Computed properties of BeHgMgTe3 (Imm2)

This crystal was built from BeHgZnTe3 (Imm2; itself made from ZnTe by substitution) by replacing Zn by Mg.

We optimised the atoms and lattice with plane-wave HSE06 in our DFT code, keeping the symmetry. We then ran PBEsol+SOC (VASP) on the result. For comparison we relaxed it with r2SCAN (our DFT code).

Computing times, on virtual CPUs of a shared AMD EPYC server
Method | k-points | One run
HSE06 (our DFT code) | 4×4×4 | 85 s on 2 CPUs
r2SCAN (our DFT code) | 6×6×6 | 97 s on 1 CPU
PBEsol+SOC (VASP) | 6×6×6 | not given
r2SCAN (our DFT code, second run) | 6×6×6 | 42 s on 1 CPU
revPBE0 (our DFT code) | 4×4×4 | 72 s on 2 CPUs
One run is the wall time to compute the 6-atom cell from scratch, at fixed geometry with those k-points, plus any analysis of its bands, orbitals and charges, which differs between methods. Semilocal runs correct the energies, forces and stresses of HSE06 (our DFT code) and revPBE0 (our DFT code) for a coarse k-mesh, and a single run's time leaves them out.

The HSE06 k-mesh is coarse, which can put its gap about 0.05 eV off.

The crystal is orthorhombic (Imm2). Its primitive cell in POSCAR format:
BeHgMgTe3
1.0
0 -4.361 0
-4.3312 0 0
2.1656 -2.1805 -9.5641
Be Mg Te Hg
1 1 3 1
Direct
0.5005 0.4995 0.9991
0.1593 0.8407 0.6814
0.7476 0.7524 0.5049
0.0678 0.4322 0.8643
0.4335 0.0665 0.133
0.8413 0.1587 0.3174

Mg has 4 Te at 2.76 to 2.78 Å; Be has 4 Te at 2.52 to 2.53 Å; Hg has 4 Te at 2.80 to 2.81 Å.

Property | HSE06 | r2SCAN | PBEsol+SOC
Band gap (eV) | 1.83 | 1.44 | 0.76
Formation energy (eV/atom) | −0.543 | −0.512 | n/a
Volume per atom (Å³) | 30.11 | 30.31 | n/a
Harmonic-mean electron mass (m_e) | n/a | 0.142 | n/a
Harmonic-mean hole mass (m_e) | n/a | 0.29 | n/a

In HSE06 the gap is direct. GAM in the program VASP disagrees on the formation energy, giving −0.041 eV/atom. revPBE0 typically makes a semiconductor's gap 0.6 eV too wide. The hybrid revPBE0 in our DFT code disagrees on the band gap, giving 2.47 eV.

At 0 K, HSE06 finds no imaginary vibration at the zone centre.